Crystal record: VWAlN3 (P3m1)

This crystal was derived from TaWCrN3 (P3m1; itself made from WN by substitution) by replacing Ta by V, then replacing Cr by Al.

Method
VASP relaxed the cell in r2SCAN, with PBE PAW potentials (N, Al, V_sv, W_sv), a 520 eV cutoff, Gaussian smearing of 0.1 eV. A copy was also relaxed with the machine-learned potential PET-OMat-S.

Computing times, on virtual CPUs of a shared Intel Xeon server
Method | k-points | One run
r2SCAN (VASP) | 17×17×5 | 3.9 min on 1 CPU
rSCAN (VASP) | 17×17×5 | 4.4 min on 1 CPU
PET-OMat-S | n/a | under 1 s on 1 CPU
One run is the wall time to compute the 6-atom cell from scratch, at fixed geometry with those k-points, plus any analysis of its bands, orbitals and charges, which differs between methods.

A machine-learned potential finds that this structure, once disturbed, distorts and gains at least 123 meV per atom. The density of states is a broadened average over interpolated bands, and can be 20% or more from the value at the Fermi level itself.

Structure
The crystal is trigonal (P3m1). Its primitive cell in POSCAR format:
VWAlN3
1.0
2.8144 0 0
-1.4072 2.4373 0
0 0 8.0983
N Al V W
3 1 1 1
Direct
0.6667 0.3333 0.0061
0.6667 0.3333 0.3261
0.6667 0.3333 0.6744
0 0 0.1545
0 0 0.8377
0 0 0.5012

Properties
Property | r2SCAN | PET-OMat-S
Formation energy (eV/atom) | −0.814 | −0.765
Volume per atom (Å³) | 9.26 | 9.37
Density of states at E_F (states/eV per atom) | 0.37 | n/a

It has no band gap in r2SCAN, and the states at the Fermi level are mainly V d and W d.

Stability
At 0 K, PET-OMat-S finds it unstable against strain.